K2Na4Mn3O6 (C2/c)

The starting structure is that of Na2MnO2 (C2/c), with the Na on one of its sites replaced by K.

VASP relaxed the atoms and the lattice in PBE+U, with PBE PAW potentials (O, Na_pv, K_sv, Mn_pv), a 520 eV cutoff, Gaussian smearing of 0.05 eV, U = 3.9 eV on Mn d and 3×3×4 k-points along the computed cell's own vectors. r2SCAN was run once at that geometry, with no U, from the same starting spins. The spins are collinear and spin–orbit coupling is left out, so no moment has an orbital part. An atom's moment is the part within a sphere round it, so the atoms' moments needn't add up to the cell's. In a test, such moments on V to Ni lay typically 0.2 to 0.4 μB from measured ordered moments. In a test, a search of spin orders like the one below ended with antiparallel spins for three in four known antiferromagnets, and with parallel ones for seven in eight ferromagnets.

Computing times, on virtual CPUs of a shared server
Method | k-points | Work | Runs | Total CPU time
PBE+U (VASP) | 3×3×4 | 1 cell of 30 atoms, relaxed | 18 | 15 h
r2SCAN (VASP) | 3×3×4 | 1 cell of 30 atoms, fixed geometry | 1 | 1.7 h
A total includes any relaxation, mostly from another method's geometry, and further runs for band edges, spin states, other properties or references, whose cells and meshes can differ.

The PBE+U formation energy is against the pure elements, each relaxed by the same method but with no U on Mn. It includes the fitted corrections of Wang et al. (2021) that the Materials Project uses: −0.687 eV for each O and −1.668 eV for each Mn. In a test on known compounds, such values lay typically 0.05 eV per atom from measured enthalpies, and over 0.18 in one case of ten. It doesn't show whether the crystal is stable against other compounds.

The crystal is monoclinic (C2/c). Its 30-atom cell in POSCAR format:
K2Na4Mn3O6
1.0
6.5351 -6.5583 -0.1555
6.5351 6.5583 -0.1555
-3.2038 0 5.5693
O Na K Mn
12 8 4 6
Direct
0.8945 0.3082 0.5406
0.6918 0.1055 0.9594
0.1055 0.6918 0.4594
0.3082 0.8945 0.0406
0.79 0.8247 0.5191
0.1753 0.21 0.9809
0.8247 0.79 0.0191
0.21 0.1753 0.4809
0.5317 0.2918 0.4137
0.7082 0.4683 0.0863
0.2918 0.5317 0.9137
0.4683 0.7082 0.5863
0.0516 0.9484 0.75
0.9484 0.0516 0.25
0.2541 0.7459 0.25
0.7459 0.2541 0.75
0.4427 0.3558 0.7543
0.5573 0.6442 0.2457
0.3558 0.4427 0.2543
0.6442 0.5573 0.7457
0.0276 0.372 0.2475
0.628 0.9724 0.2525
0.9724 0.628 0.7525
0.372 0.0276 0.7475
0.3056 0.6944 0.75
0.1273 0.3103 0.7359
0.6897 0.8727 0.7641
0.6944 0.3056 0.25
0.8727 0.6897 0.2641
0.3103 0.1273 0.2359

Spin moments in μB, in the same order of atoms:
PBE+U: −0.01 −0.01 0.01 0.01 0.00 0.00 0.00 0.00 −0.04 −0.04 0.04 0.04 0.00 0.00 0.00 0.00 0.00 0.00 0.00 0.00 0.00 0.00 0.00 0.00 4.51 4.48 4.48 −4.51 −4.48 −4.48
r2SCAN: −0.01 −0.01 0.01 0.01 0.00 0.00 0.00 0.00 −0.08 −0.08 0.08 0.08 0.00 0.00 0.00 0.00 0.00 0.00 0.00 0.00 0.00 0.00 0.00 0.00 4.37 4.32 4.32 −4.37 −4.32 −4.32

Net spin moment of the 30-atom cell: PBE+U gives 0.00 μB, r2SCAN gives 0.00 μB
Formation energy: PBE+U gives −1.645 eV/atom
Volume: PBE+U gives 15.70 Å³ per atom

In PBE+U the state given has antiparallel spins that cancel, and a gap at the computed k-points. Its spins started with sizes of 5 μB on Mn. The crystal was first relaxed from a start with parallel spins, and two other patterns of signs were then tried at that geometry. The lower lay 32 meV per atom of Mn below the first state, so it was relaxed in its turn and is the one given. The first had parallel spins, with a net moment of 30.00 μB for this cell. An order that wasn't tried may lie lower. The relaxation kept the symmetry of the atoms and their starting spins. Any distortions of under 0.02 Å were then averaged out.